Relaxed structures: TiTaSi2

In TiTaSi2, every Si atom was replaced by C, Al or Ge. Each began in the structure of TiTaSi2, and the atoms and the lattice relaxed within its symmetry.

TiTaSi2 (Pmm2), unstable to distortion according to a learned potential, relaxed in PBE (VASP):
{"group": "Pmm2", "cell": {"a": 3.558, "b": 3.781, "c": 4.554}, "sites": [["Si", "1b", 0, 0.5, 0.4436], ["Si", "1d", 0.5, 0.5, 0.9134], ["Ta", "1a", 0, 0, 0.9726], ["Ti", "1c", 0.5, 0, 0.4674]]}

TiTaC2 (Pmm2), relaxed in PBE (VASP):
{"group": "Pmm2", "cell": {"a": 2.813, "b": 3.047, "c": 5.277}, "sites": [["C", "1c", 0.5, 0, 0.6364], ["C", "1d", 0.5, 0.5, 0.1308], ["Ta", "1a", 0, 0, 0.9639], ["Ti", "1b", 0, 0.5, 0.4719]]}

TiTaAl2 (P4/mmm), relaxed in PBE (VASP):
{"group": "P4/mmm", "cell": {"a": 4.001, "c": 4.1}, "sites": [["Al", "2e", 0, 0.5, 0.5], ["Ta", "1a", 0, 0, 0], ["Ti", "1c", 0.5, 0.5, 0]]}

TiTaGe2 (Pmm2), relaxed in PBE (VASP):
{"group": "Pmm2", "cell": {"a": 3.007, "b": 4.253, "c": 5.206}, "sites": [["Ge", "1b", 0, 0.5, 0.3719], ["Ge", "1d", 0.5, 0.5, 0.8591], ["Ta", "1a", 0, 0, 0.0352], ["Ti", "1c", 0.5, 0, 0.5308]]}

TiTaAl2 (Pmmm), held on the lattice of TiTaSi2, relaxed in PBE (VASP):
{"group": "Pmmm", "cell": {"a": 3.558, "b": 3.781, "c": 4.554}, "sites": [["Al", "1e", 0, 0.5, 0], ["Al", "1h", 0.5, 0.5, 0.5], ["Ta", "1c", 0, 0, 0.5], ["Ti", "1b", 0.5, 0, 0]]}
